Relaxed structures: Pd2Al3

One point defect at a time was put into Pd2Al3: Pd vacancy; Al-on-Pd antisite; B interstitial. The perfect cell has 30 atoms. Its lattice was held, and the atoms relaxed.

A neutral Pd vacancy in Pd2Al3 (P-3m1), 30-atom cell, relaxed in r2SCAN (VASP):
{"group": "P31m", "cell": {"a": 7.292, "c": 10.351}, "sites": [["Al", "1a", 0, 0, 0.3176], ["Al", "1a", 0, 0, 0.8296], ["Al", "2b", "1/3", "2/3", 0.3231], ["Al", "2b", "1/3", "2/3", 0.8225], ["Al", "3c", 0, 0.3306, 0.6781], ["Al", "3c", 0, 0.3357, 0.1758], ["Al", "3c", 0, 0.6664, 0.5009], ["Al", "3c", 0, 0.6775, 0.9981], ["Pd", "1a", 0, 0, 0.5796], ["Pd", "2b", "1/3", "2/3", 0.0793], ["Pd", "2b", "1/3", "2/3", 0.5786], ["Pd", "3c", 0, 0.3318, 0.4195], ["Pd", "3c", 0, 0.3337, 0.9234]]}

A neutral Pd vacancy in Pd2Al3 (P-3m1), 30-atom cell, relaxed in PBE (VASP):
{"group": "P31m", "cell": {"a": 7.345, "c": 10.435}, "sites": [["Al", "1a", 0, 0, 0.3151], ["Al", "1a", 0, 0, 0.8294], ["Al", "2b", "1/3", "2/3", 0.3226], ["Al", "2b", "1/3", "2/3", 0.8223], ["Al", "3c", 0, 0.3306, 0.6784], ["Al", "3c", 0, 0.334, 0.1758], ["Al", "3c", 0, 0.6665, 0.5007], ["Al", "3c", 0, 0.6789, 0.9999], ["Pd", "1a", 0, 0, 0.5797], ["Pd", "2b", "1/3", "2/3", 0.0792], ["Pd", "2b", "1/3", "2/3", 0.5786], ["Pd", "3c", 0, 0.3317, 0.4192], ["Pd", "3c", 0, 0.3343, 0.9232]]}

A neutral Al-on-Pd antisite in Pd2Al3 (P-3m1), 30-atom cell, relaxed in r2SCAN (VASP):
{"group": "P31m", "cell": {"a": 7.292, "c": 10.351}, "sites": [["Al", "1a", 0, 0, 0.0696], ["Al", "1a", 0, 0, 0.324], ["Al", "1a", 0, 0, 0.8116], ["Al", "2b", "1/3", "2/3", 0.3269], ["Al", "2b", "1/3", "2/3", 0.8239], ["Al", "3c", 0, 0.334, 0.6779], ["Al", "3c", 0, 0.3482, 0.1812], ["Al", "3c", 0, 0.6501, 0.9881], ["Al", "3c", 0, 0.6653, 0.5023], ["Pd", "1a", 0, 0, 0.5759], ["Pd", "2b", "1/3", "2/3", 0.0812], ["Pd", "2b", "1/3", "2/3", 0.5816], ["Pd", "3c", 0, 0.3168, 0.9263], ["Pd", "3c", 0, 0.3326, 0.4215]]}

A neutral Al-on-Pd antisite in Pd2Al3 (P-3m1), 30-atom cell, relaxed in PBE (VASP):
{"group": "P31m", "cell": {"a": 7.345, "c": 10.435}, "sites": [["Al", "1a", 0, 0, 0.0701], ["Al", "1a", 0, 0, 0.3232], ["Al", "1a", 0, 0, 0.8109], ["Al", "2b", "1/3", "2/3", 0.3266], ["Al", "2b", "1/3", "2/3", 0.8237], ["Al", "3c", 0, 0.3341, 0.6784], ["Al", "3c", 0, 0.348, 0.1815], ["Al", "3c", 0, 0.6495, 0.9877], ["Al", "3c", 0, 0.6652, 0.5023], ["Pd", "1a", 0, 0, 0.5753], ["Pd", "2b", "1/3", "2/3", 0.0814], ["Pd", "2b", "1/3", "2/3", 0.5818], ["Pd", "3c", 0, 0.3159, 0.9264], ["Pd", "3c", 0, 0.3325, 0.4215]]}

A neutral B interstitial in Pd2Al3 (P-3m1), 30-atom cell, relaxed in r2SCAN (VASP):
{"group": "C2", "cell": {"a": 7.292, "b": 12.63, "c": 10.351, "beta": 90.0}, "sites": [["Al", "4c", 0.0074, 0.9986, 0.2444], ["Al", "4c", 0.0104, 0.6665, 0.266], ["Al", "4c", 0.0114, 0.3316, 0.2453], ["Al", "4c", 0.1616, 0.8312, 0.925], ["Al", "4c", 0.1636, 0.4988, 0.9292], ["Al", "4c", 0.1644, 0.1657, 0.9281], ["Al", "4c", 0.1679, 0.5013, 0.4273], ["Al", "4c", 0.1767, 0.1631, 0.4291], ["Al", "4c", 0.1986, 0.8389, 0.4186], ["B", "2b", 0, 0.7275, 0.5], ["Pd", "4c", 0.1509, 0.1645, 0.6733], ["Pd", "4c", 0.1551, 0.8325, 0.6632], ["Pd", "4c", 0.1597, 0.4983, 0.6747], ["Pd", "4c", 0.1715, 0.8311, 0.1689], ["Pd", "4c", 0.1733, 0.4989, 0.1733], ["Pd", "4c", 0.1785, 0.1657, 0.1711]]}

A neutral B interstitial in Pd2Al3 (P-3m1), 30-atom cell, relaxed in PBE (VASP):
{"group": "C2", "cell": {"a": 7.345, "b": 12.721, "c": 10.435, "beta": 90.0}, "sites": [["Al", "4c", 0.0091, 0.9983, 0.743], ["Al", "4c", 0.0124, 0.6671, 0.7691], ["Al", "4c", 0.0129, 0.3316, 0.7446], ["Al", "4c", 0.1608, 0.8314, 0.4252], ["Al", "4c", 0.1627, 0.4989, 0.4297], ["Al", "4c", 0.1639, 0.1658, 0.4285], ["Al", "4c", 0.1689, 0.5014, 0.9277], ["Al", "4c", 0.178, 0.1629, 0.9299], ["Al", "4c", 0.2029, 0.8383, 0.9183], ["B", "2a", 0, 0.7323, 0], ["Pd", "4c", 0.1477, 0.1639, 0.1739], ["Pd", "4c", 0.1542, 0.8332, 0.1627], ["Pd", "4c", 0.158, 0.4986, 0.1749], ["Pd", "4c", 0.1728, 0.8311, 0.6686], ["Pd", "4c", 0.1744, 0.4992, 0.6733], ["Pd", "4c", 0.1809, 0.1658, 0.671]]}
